Relaxed structures: BaSrCrBiSe6

In BaSrCrBiSe6, every Ba atom was replaced by Ca, Cd or Pb. Each began in the structure of BaSrCrBiSe6, and the atoms and the lattice relaxed within its symmetry.

PbSrCrBiSe6 (F-43m), held on the lattice of BaSrCrBiSe6, spin-polarized, relaxed in PBE (VASP):
{"group": "F-43m", "cell": {"a": 10.531}, "sites": [["Bi", "4a", 0, 0, 0], ["Cr", "4b", 0, 0, 0.5], ["Pb", "4c", 0.25, 0.25, 0.25], ["Se", "24f", 0, 0, 0.2664], ["Sr", "4d", 0.25, 0.25, 0.75]]}
